Computed properties of HfZrV2Se8 (C2/m)

The starting structure is that of HfSe2 (P-3m1), with 1/2 of the Hf replaced by V and 1/4 of the Hf replaced by Zr in one ordered arrangement.

Method
r2SCAN+D3(BJ): meta-GGA DFT (our DFT code), gave the structure
rVV10: plane-wave DFT (our DFT code), relaxed for itself

Computing times, on virtual CPUs of a shared AMD EPYC server
Method | k-points | One run
r2SCAN+D3(BJ) (our DFT code) | 9×9×9 | 2.2 min on 12 CPUs
r2SCAN+D3(BJ) (VASP) | 9×9×9 | not given
rVV10 (our DFT code) | 9×9×9 | 97 s on 8 CPUs
r2SCAN (our DFT code) | 9×9×9 | 94 s on 8 CPUs
HSE12s (our DFT code) | 5×5×5 | 1.7 min on 16 CPUs
HSE06+D3(BJ) (our DFT code) | 5×5×5 | 1.7 min on 16 CPUs
PBEsol+DMFT (w2dynamics) | 10×10×10 | not given
One run is the wall time to compute the 12-atom cell from scratch, at fixed geometry with those k-points, plus any analysis of its bands, orbitals and charges, which differs between methods. DMFT's k-points and times are for primitive cells, which can have fewer atoms, and one run covers its bands and all the iterations of its loop.

r2SCAN+D3(BJ) tends to overstate a metal's moments. The density of states is a broadened average over interpolated bands, and can be 20% or more from the value at the Fermi level itself. Bulk HfZrV2Se8 was computed with parallel spins. At its relaxed geometry under rVV10, the lower of two antiparallel starts ends within 15 meV per magnetic atom, so the true order is left open.

Structure
The crystal is monoclinic (C2/m). Its primitive cell in POSCAR format:
HfZrV2Se8
1.0
0 -3.5961 0
-6.8509 1.7981 0.0029
-1.2097 1.7981 -11.1324
V Se Zr Hf
2 8 1 1
Direct
0.9997 0.7495 0.25
0.0003 0.2505 0.75
0.871 0.3934 0.3485
0.1303 0.1065 0.1541
0.3752 0.6373 0.1131
0.6248 0.3627 0.8869
0.8697 0.8935 0.8459
0.129 0.6066 0.6515
0.3763 0.1406 0.6121
0.6237 0.8594 0.3879
0.5 0 0
0.5 0.5 0.5

Properties
Formation energy (eV/atom): r2SCAN+D3(BJ) gives −1.146, rVV10 gives −0.916
Spin moment per atom (μB): r2SCAN+D3(BJ) gives 0.19, rVV10 gives 0.19
Volume per atom (Å³): r2SCAN+D3(BJ) gives 22.86, rVV10 gives 23.46
Density of states within 0.4 eV of E_F (states/eV per atom): r2SCAN+D3(BJ) gives 0.42, rVV10 gives 0.56

It has no band gap in r2SCAN+D3(BJ), and the states at the Fermi level are mainly Se p and V d. Dynamical mean-field theory (PBEsol+DMFT in w2dynamics; U = 4.9 eV and J = 0.64 eV on V d; a static U of 3 eV on Se p) describes the paramagnet at 600 K. Such results depend on U and J, and some true Mott insulators stay metals. The paramagnet is a metal whose quasiparticles are damped, so its mass enhancement is rough. It has a mass enhancement of 1.9 and unscreened d moments of up to 1.1 μB.